Relaxed structures: Ni2BiS

Sheets with different numbers of (001) layers were taken from layered Ni2BiS, stacked as in the bulk. Indices refer to the conventional cell of the ordered crystal (Pmma). Each sheet stands free in vacuum, and its atoms and in-plane lattice relaxed.

Ni2BiS (Pmma), relaxed in rev-vdW-DF2 (VASP):
{"group": "Pmma", "cell": {"a": 5.425, "b": 3.976, "c": 6.527}, "sites": [["Bi", "2f", 0.25, 0.5, 0.2623], ["Ni", "2a", 0, 0, 0], ["Ni", "2f", 0.25, 0.5, 0.8664], ["S", "2e", 0.25, 0, 0.7252]]}

A sheet of Ni2BiS (Pmma), 1 layer, relaxed in r2SCAN+rVV10 (VASP):
8
Lattice="3.9144 0 0 0 5.3862 0 0 0 16.5861" pbc="T T F"
S 0 4.04 6.515
Bi 1.957 1.347 6.576
Ni 1.957 4.04 7.457
Ni 0 0 8.293
Ni 0 2.693 8.293
Ni 1.957 1.347 9.129
Bi 1.957 4.04 10.01
S 0 1.347 10.071

A sheet of Ni2BiS (Pmma), 1 layer, relaxed in rev-vdW-DF2 (VASP):
8
Lattice="3.9351 0 0 0 5.3983 0 0 0 16.5861" pbc="T T F"
S 0 4.049 6.496
Bi 1.968 1.35 6.555
Ni 1.968 4.049 7.452
Ni 0 0 8.293
Ni 0 2.699 8.293
Ni 1.968 1.35 9.134
Bi 1.968 4.049 10.031
S 0 1.35 10.091

A sheet of Ni2BiS (Pmma), 2 layers, relaxed in r2SCAN+rVV10 (VASP):
16
Lattice="3.9317 0 0 0 5.3928 0 0 0 23.1145" pbc="T T F"
Bi 1.966 1.348 6.54
S 0 4.045 6.483
Ni 1.966 4.045 7.394
Ni 0 2.706 8.269
Ni 0 5.383 8.269
Ni 1.966 1.348 9.088
S 0 1.348 10.033
Bi 1.966 4.045 9.958
S 0 4.045 13.082
Bi 1.966 1.348 13.156
Ni 1.966 4.045 14.026
Ni 0 0.009 14.846
Ni 0 2.687 14.846
Ni 1.966 1.348 15.72
S 0 1.348 16.631
Bi 1.966 4.045 16.575

A sheet of Ni2BiS (Pmma), 2 layers, relaxed in rev-vdW-DF2 (VASP):
16
Lattice="3.9538 0 0 0 5.4113 0 0 0 23.1145" pbc="T T F"
S 0 4.058 6.497
Bi 1.977 1.353 6.553
Ni 1.977 4.058 7.421
Ni 0 2.716 8.302
Ni 0 5.401 8.302
Ni 1.977 1.353 9.127
Bi 1.977 4.058 10.012
S 0 1.353 10.087
S 0 4.058 13.028
Bi 1.977 1.353 13.102
Ni 1.977 4.058 13.988
Ni 0 0.01 14.812
Ni 0 2.696 14.812
Ni 1.977 1.353 15.694
S 0 1.353 16.617
Bi 1.977 4.058 16.561
